Relaxed structures: AlP

In strained AlP, one P atom in 16 was replaced by S or As. All runs used one cell of 32 atoms, in which the atoms and the lattice normal to the strained plane relaxed.

S substituting for P in AlP (Imm2), under -1% of biaxial strain in the (110) plane, 1 in 16, relaxed in PBEsol (GPAW):
{"group": "Fmm2", "cell": {"a": 15.32, "b": 15.587, "c": 10.833}, "sites": [["Al", "8c", 0, 0.1255, 0.8737], ["Al", "8c", 0, 0.1289, 0.3777], ["Al", "8d", 0.1259, 0, 0.6247], ["Al", "8d", 0.1286, 0, 0.1208], ["Al", "16e", 0.1247, 0.2494, 0.6235], ["Al", "16e", 0.2493, 0.1249, 0.8749], ["P", "4a", 0, 0, 0.7505], ["P", "8b", 0.25, 0.25, 0.2506], ["P", "8c", 0, 0.2498, 0.2496], ["P", "8d", 0.2494, 0, 0.2523], ["P", "16e", 0.124, 0.1253, 0.0015], ["P", "16e", 0.1254, 0.1241, 0.5001], ["S", "4a", 0, 0, 0.2506]]}

As substituting for P in AlP (Imm2), under -1% of biaxial strain in the (110) plane, 1 in 16, relaxed in PBEsol (GPAW):
{"group": "Fmm2", "cell": {"a": 15.32, "b": 15.67, "c": 10.833}, "sites": [["Al", "8c", 0, 0.1245, 0.874], ["Al", "8c", 0, 0.1283, 0.3773], ["Al", "8d", 0.1245, 0, 0.6241], ["Al", "8d", 0.1282, 0, 0.1208], ["Al", "16e", 0.1253, 0.2498, 0.1246], ["Al", "16e", 0.2498, 0.1252, 0.3736], ["As", "4a", 0, 0, 0.2511], ["P", "4a", 0, 0, 0.7509], ["P", "8b", 0.25, 0.25, 0.251], ["P", "8c", 0, 0.249, 0.7507], ["P", "8d", 0.249, 0, 0.751], ["P", "16e", 0.1254, 0.1255, 0.9999], ["P", "16e", 0.1256, 0.1254, 0.5019]]}
